Relaxed structures: MgGe2PbO5

Hydrostatic pressure was applied to MgGe2PbO5. The atoms and the lattice relaxed at each pressure.

MgGe2PbO5 (P3m1), at 0.5 GPa, relaxed in rVV10:
{"group": "P3m1", "cell": {"a": 3.358, "c": 13.722}, "sites": [["Ge", "1b", "1/3", "2/3", 0.8427], ["Ge", "1c", "2/3", "1/3", 0.0869], ["Mg", "1a", 0, 0, 0.6183], ["O", "1a", 0, 0, 0.0242], ["O", "1b", "1/3", "2/3", 0.2571], ["O", "1b", "1/3", "2/3", 0.6162], ["O", "1c", "2/3", "1/3", 0.4265], ["O", "1c", "2/3", "1/3", 0.784], ["Pb", "1a", 0, 0, 0.3442]]}

MgGe2PbO5 (P3m1), at 1 GPa, relaxed in rVV10:
{"group": "P3m1", "cell": {"a": 3.359, "c": 13.546}, "sites": [["Ge", "1b", "1/3", "2/3", 0.8427], ["Ge", "1c", "2/3", "1/3", 0.0867], ["Mg", "1a", 0, 0, 0.6185], ["O", "1a", 0, 0, 0.0234], ["O", "1b", "1/3", "2/3", 0.2562], ["O", "1b", "1/3", "2/3", 0.6164], ["O", "1c", "2/3", "1/3", 0.4277], ["O", "1c", "2/3", "1/3", 0.784], ["Pb", "1a", 0, 0, 0.3442]]}

MgGe2PbO5 (P3m1), at 1.5 GPa, relaxed in rVV10:
{"group": "P3m1", "cell": {"a": 3.358, "c": 13.386}, "sites": [["Ge", "1b", "1/3", "2/3", 0.8427], ["Ge", "1c", "2/3", "1/3", 0.0866], ["Mg", "1a", 0, 0, 0.619], ["O", "1a", 0, 0, 0.0224], ["O", "1b", "1/3", "2/3", 0.2549], ["O", "1b", "1/3", "2/3", 0.6174], ["O", "1c", "2/3", "1/3", 0.4291], ["O", "1c", "2/3", "1/3", 0.7835], ["Pb", "1a", 0, 0, 0.3445]]}

MgGe2PbO5 (P3m1), at 2 GPa, relaxed in rVV10:
{"group": "P3m1", "cell": {"a": 3.358, "c": 13.239}, "sites": [["Ge", "1b", "1/3", "2/3", 0.8424], ["Ge", "1c", "2/3", "1/3", 0.0865], ["Mg", "1a", 0, 0, 0.6193], ["O", "1a", 0, 0, 0.0217], ["O", "1b", "1/3", "2/3", 0.2537], ["O", "1b", "1/3", "2/3", 0.6183], ["O", "1c", "2/3", "1/3", 0.4302], ["O", "1c", "2/3", "1/3", 0.7832], ["Pb", "1a", 0, 0, 0.3446]]}
